Relaxed structures: Ag2AlBO4

In Ag2AlBO4, every Ag atom was replaced by Na, Cu or Au. Each began in the structure of Ag2AlBO4, and the atoms and the lattice relaxed within its symmetry.

Ag2AlBO4 (I-4), relaxed in PBEsol (GPAW):
{"group": "I-4", "cell": {"a": 4.795, "c": 7.521}, "sites": [["Ag", "2a", 0, 0, 0], ["Ag", "2d", 0, 0.5, 0.75], ["Al", "2b", 0, 0, 0.5], ["B", "2c", 0, 0.5, 0.25], ["O", "8g", 0.121, 0.2777, 0.3636]]}

Ag2AlBO4 (I-4), relaxed in vdW-DF2 (SIESTA):
{"group": "I-4", "cell": {"a": 5.014, "c": 7.576}, "sites": [["Ag", "2a", 0, 0, 0], ["Ag", "2d", 0, 0.5, 0.75], ["Al", "2b", 0, 0, 0.5], ["B", "2c", 0, 0.5, 0.25], ["O", "8g", 0.1083, 0.2762, 0.3652]]}

Na2AlBO4 (I-4), relaxed in vdW-DF2 (SIESTA):
{"group": "I-4", "cell": {"a": 4.944, "c": 7.156}, "sites": [["Al", "2b", 0, 0, 0.5], ["B", "2c", 0, 0.5, 0.25], ["Na", "2a", 0, 0, 0], ["Na", "2d", 0, 0.5, 0.75], ["O", "8g", 0.1318, 0.279, 0.3678]]}

Cu2AlBO4 (I-4), relaxed in PBEsol (GPAW):
{"group": "I-4", "cell": {"a": 4.392, "c": 7.805}, "sites": [["Al", "2b", 0, 0, 0.5], ["B", "2c", 0, 0.5, 0.25], ["Cu", "2a", 0, 0, 0], ["Cu", "2d", 0, 0.5, 0.75], ["O", "8g", 0.1626, 0.2796, 0.3608]]}

Cu2AlBO4 (I-4), relaxed in vdW-DF2 (SIESTA):
{"group": "I-4", "cell": {"a": 4.604, "c": 7.826}, "sites": [["Al", "2b", 0, 0, 0.5], ["B", "2c", 0, 0.5, 0.25], ["Cu", "2a", 0, 0, 0], ["Cu", "2d", 0, 0.5, 0.75], ["O", "8g", 0.1505, 0.278, 0.3629]]}

Au2AlBO4 (I-4), unstable to distortion according to a learned potential, relaxed in PBEsol (GPAW):
{"group": "I-4", "cell": {"a": 4.805, "c": 7.668}, "sites": [["Al", "2b", 0, 0, 0.5], ["Au", "2a", 0, 0, 0], ["Au", "2d", 0, 0.5, 0.75], ["B", "2c", 0, 0.5, 0.25], ["O", "8g", 0.1126, 0.2772, 0.3627]]}

Au2AlBO4 (I-4), unstable to distortion according to a learned potential, relaxed in vdW-DF2 (SIESTA):
{"group": "I-4", "cell": {"a": 5.034, "c": 7.708}, "sites": [["Al", "2b", 0, 0, 0.5], ["Au", "2a", 0, 0, 0], ["Au", "2d", 0, 0.5, 0.75], ["B", "2c", 0, 0.5, 0.25], ["O", "8g", 0.0984, 0.2756, 0.3644]]}

Au2AlBO4 (I-4), held on the lattice of Ag2AlBO4, relaxed in r2SCAN (VASP):
{"group": "I-4", "cell": {"a": 4.838, "c": 7.435}, "sites": [["Al", "2b", 0, 0, 0.5], ["Au", "2a", 0, 0, 0], ["Au", "2d", 0, 0.5, 0.75], ["B", "2c", 0, 0.5, 0.25], ["O", "8g", 0.1084, 0.2764, 0.3646]]}

Au2AlBO4 (I-4), held on the lattice of Ag2AlBO4, relaxed in PBEsol (GPAW):
{"group": "I-4", "cell": {"a": 4.795, "c": 7.521}, "sites": [["Al", "2b", 0, 0, 0.5], ["Au", "2a", 0, 0, 0], ["Au", "2d", 0, 0.5, 0.75], ["B", "2c", 0, 0.5, 0.25], ["O", "8g", 0.1141, 0.2781, 0.3635]]}

Au2AlBO4 (I-4), held on the lattice of Ag2AlBO4, relaxed in vdW-DF2 (SIESTA):
{"group": "I-4", "cell": {"a": 5.014, "c": 7.576}, "sites": [["Al", "2b", 0, 0, 0.5], ["Au", "2a", 0, 0, 0], ["Au", "2d", 0, 0.5, 0.75], ["B", "2c", 0, 0.5, 0.25], ["O", "8g", 0.1003, 0.2763, 0.3651]]}
